Relaxed structures: KCd2F5

In KCd2F5, every Cd atom was replaced by Mg, Zn or Hg. Each began in the structure of KCd2F5, and the atoms and the lattice relaxed within its symmetry.

KCd2F5 (Immm), relaxed in PBEsol (Quantum ESPRESSO):
{"group": "Immm", "cell": {"a": 3.494, "b": 5.67, "c": 11.811}, "sites": [["Cd", "4j", 0, 0.5, 0.184], ["F", "2d", 0, 0.5, 0], ["F", "8l", 0, 0.2616, 0.3409], ["K", "2a", 0, 0, 0]]}

KMg2F5 (Immm), unstable to distortion according to a learned potential, relaxed in PBEsol (Quantum ESPRESSO):
{"group": "Immm", "cell": {"a": 3.19, "b": 5.251, "c": 11.103}, "sites": [["F", "2d", 0, 0.5, 0], ["F", "8l", 0, 0.2498, 0.3355], ["K", "2a", 0, 0, 0], ["Mg", "4j", 0, 0.5, 0.179]]}

KZn2F5 (Immm), unstable to distortion according to a learned potential, relaxed in PBEsol (Quantum ESPRESSO):
{"group": "Immm", "cell": {"a": 3.25, "b": 5.293, "c": 11.084}, "sites": [["F", "2d", 0, 0.5, 0], ["F", "8l", 0, 0.2529, 0.337], ["K", "2a", 0, 0, 0], ["Zn", "4j", 0, 0.5, 0.1818]]}

KHg2F5 (Immm), relaxed in PBEsol (Quantum ESPRESSO):
{"group": "Immm", "cell": {"a": 3.557, "b": 5.909, "c": 11.697}, "sites": [["F", "2d", 0, 0.5, 0], ["F", "8l", 0, 0.2716, 0.3474], ["Hg", "4j", 0, 0.5, 0.1878], ["K", "2a", 0, 0, 0]]}

KMg2F5 (Immm), held on the lattice of KCd2F5, relaxed in r2SCAN (VASP):
{"group": "Immm", "cell": {"a": 3.486, "b": 5.692, "c": 11.851}, "sites": [["F", "2d", 0, 0.5, 0], ["F", "8l", 0, 0.2308, 0.3308], ["K", "2a", 0, 0, 0], ["Mg", "4j", 0, 0.5, 0.1744]]}

KMg2F5 (Immm), held on the lattice of KCd2F5, relaxed in PBEsol (Quantum ESPRESSO):
{"group": "Immm", "cell": {"a": 3.494, "b": 5.67, "c": 11.81}, "sites": [["F", "2d", 0, 0.5, 0], ["F", "8l", 0, 0.2341, 0.3302], ["K", "2a", 0, 0, 0], ["Mg", "4j", 0, 0.5, 0.177]]}
